Relaxed structures: Fe2CoAl

Shear strain was applied to Fe2CoAl between [110] and [001]. The strain is the decrease of the right angle between them, in hundredths of a radian. Only the atoms relaxed in the strained cells.

Fe2CoAl (P4/mmm), +1.5% shear strain between [110] and [001], spin-polarized, relaxed in PBEsol (VASP):
{"group": "C2/m", "cell": {"a": 3.831, "b": 3.831, "c": 6.174, "beta": 90.86}, "sites": [["Al", "2b", 0, 0.5, 0], ["Co", "2d", 0, 0.5, 0.5], ["Fe", "4i", 0, 0, 0.737]]}

Fe2CoAl (P4/mmm), +3% shear strain between [110] and [001], spin-polarized, relaxed in PBEsol (VASP):
{"group": "C2/m", "cell": {"a": 3.831, "b": 3.831, "c": 6.175, "beta": 91.72}, "sites": [["Al", "2b", 0, 0.5, 0], ["Co", "2d", 0, 0.5, 0.5], ["Fe", "4i", 0.0001, 0, 0.737]]}

Fe2CoAl (P4/mmm), +4.5% shear strain between [110] and [001], spin-polarized, relaxed in PBEsol (VASP):
{"group": "C2/m", "cell": {"a": 3.832, "b": 3.831, "c": 6.176, "beta": 92.58}, "sites": [["Al", "2b", 0, 0.5, 0], ["Co", "2d", 0, 0.5, 0.5], ["Fe", "4i", 0.0001, 0, 0.7369]]}
